Mg2ZnS2Se (I4mm)

Mg2ZnS2Se was modelled from Cd2ZnS2Se (I4mm; itself made from CdS by substitution) by replacing Cd by Mg.

Method
We optimised the atoms and lattice with plane-wave r2SCAN in VASP, keeping the symmetry. We then ran the hybrid HSE06 (VASP) on the result. For comparison we relaxed it with PBEsol (VASP) and OFR2 (VASP).

Computing times, on virtual CPUs of a shared Intel Xeon server
Method | k-points | One run
r2SCAN (VASP) | 11×11×11 | not given
PBEsol (VASP) | 11×11×11 | not given
OFR2 (VASP) | 11×11×11 | not given
rSCAN (GPAW) | 11×11×11 | 37 min on 8 CPUs
HSE06 (VASP) | 6×6×6 | not given
One run is the wall time to compute the 6-atom cell from scratch, at fixed geometry with those k-points, plus any analysis of its bands, orbitals and charges, which differs between methods.

A machine-learned potential finds that this structure, once disturbed, distorts and gains at least 10 meV per atom. The formation energy's elemental references include the S8 molecule. Optical values are for the mean permittivity over polarisations, from direct transitions, broadened by 0.1 eV or more, and lack excitons, local fields and phonons. They have a k-mesh of their own (18×18×18), which can leave them a few per cent off. For HSE06 they come from the transitions of r2SCAN, all moved by the difference between the direct gaps, which can jump by a few tenths of an eV where that gap changes its k-point or its bands. The onset of absorption is not the band gap. In tests on known crystals, it was typically 23% too low in PBEsol and 8% too low in r2SCAN, but 9% too high with the hybrid HSE06. In tests on transparent crystals, the index at 589 nm was typically 11% too high in PBEsol and 6% too high in r2SCAN, and 3 or 4% off with the hybrid HSE06. OFR2 is an orbital-free form of r2SCAN, made for metals, which takes the density's Laplacian in place of the kinetic energy density. OFR2 typically makes a semiconductor's gap 1.0 eV too narrow.

Structure
Tetragonal, I4mm (No. 107), with a = 3.722 Å, c = 15.655 Å
S 2a (0, 0, 0.1703), 2a (0, 0, 0.8330)
Zn 2a (0, 0, 0.3283)
Se 2a (0, 0, 0.4981)
Mg 2a (0, 0, 0.9976), 2a (0, 0, 0.6727)

Zn has 5 S at 2.47 to 2.63 and 1 Se at 2.66 Å.

Properties
Property | Method and value
Band gap (eV) | r2SCAN gives 1.61, HSE06 gives 2.08, PBEsol gives 1.09, OFR2 gives 1.29
Formation energy (eV/atom) | r2SCAN gives −1.249, PBEsol gives −1.075, OFR2 gives −1.151
Volume per atom (Å³) | r2SCAN gives 18.07, PBEsol gives 17.83, OFR2 gives 17.73
Onset of strong absorption (10 per μm), in eV | r2SCAN gives 3.57, HSE06 gives 4.04, PBEsol gives 3.10
Reflectance at 589 nm (%) | r2SCAN gives 22.6, HSE06 gives 20.0, PBEsol gives 26.0
Refractive index at 589 nm | r2SCAN gives 2.81, HSE06 gives 2.62, PBEsol gives 3.08

In r2SCAN the gap is indirect; the valence edge is mainly S p and Se p. The machine-learned potential SevenNet-0 has no result, as it relaxes the parent to another structure.

Stability
At 0 K, PBEsol finds it unstable, with imaginary vibration at the zone centre (down to 68i cm⁻¹).